Crystal record: Bi4Te2S (R-3m)

Bi4Te2S was built from Sb4Te2S (R-3m; itself a constructed crystal) by replacing Sb by Bi.

How was it computed?
The DFT code relaxed the cell in r2SCAN+D3(BJ), with the DFT code's soft PAW datasets, plane waves to 500 eV, Gaussian smearing of 0.02 eV. A copy was also relaxed with the hybrid HSE06+D3(BJ).

Computing times, on virtual CPUs of a shared AMD EPYC server
Method | k-points | One run
r2SCAN+D3(BJ) | 7×7×7 | 79 s on 1 CPU
r2SCAN+D3(BJ)-ATM | 7×7×7 | 56 s on 1 CPU
r2SCAN0 | 4×4×4 | 2 min on 2 CPUs
HSE06+D3(BJ) | 4×4×4 | 84 s on 2 CPUs
One run is the wall time to compute the 7-atom cell from scratch, at fixed geometry with those k-points, plus any analysis of its bands, orbitals and charges, which differs between methods. Semilocal runs correct the energies, forces and stresses of HSE06+D3(BJ) for a coarse k-mesh, and a single run's time leaves them out.

The formation energy's elemental references include the S8 molecule. HSE06+D3(BJ): In tests on layered crystals, this functional made a layer's own lattice about 1% too small, and put the layers about 3% too close.

What does the calculation predict?
Property | Method and value
Formation energy (eV/atom) | r2SCAN+D3(BJ) gives −0.252, HSE06+D3(BJ) gives −0.250
Volume per atom (Å³) | r2SCAN+D3(BJ) gives 32.69, HSE06+D3(BJ) gives 30.39
Bulk modulus (GPa) | r2SCAN+D3(BJ) gives 33
Shear modulus (GPa) | r2SCAN+D3(BJ) gives 18

It has no band gap in r2SCAN+D3(BJ). It has none in HSE06+D3(BJ) either.

What has been measured?
The measured lattice constant a is 4.33 Å (quoted by Mineral Data Publishing, 2001), while r2SCAN+D3(BJ) gives 4.342 Å. The measured lattice constant c is 40.75 Å (quoted by Mineral Data Publishing, 2001), while r2SCAN+D3(BJ) gives 42.050 Å. The measured volume per atom is 31.51 Å³ (quoted by Mineral Data Publishing, 2001), while r2SCAN+D3(BJ) gives 32.69 Å³.

What is known of its stability?
At 0 K, rVV10 in a DFT program finds no imaginary vibration at the zone centre.

Where are the atoms?
data_Bi4Te2S
_symmetry_space_group_name_H-M 'R-3m'
_symmetry_Int_Tables_number 166
_cell_length_a 4.342
_cell_length_b 4.342
_cell_length_c 42.05
_cell_angle_alpha 90
_cell_angle_beta 90
_cell_angle_gamma 120
loop_
_atom_site_label
_atom_site_fract_x
_atom_site_fract_y
_atom_site_fract_z
S1 0 0 0
Bi1 0 0 0.1467
Bi2 0 0 0.2935
Te1 0 0 0.4144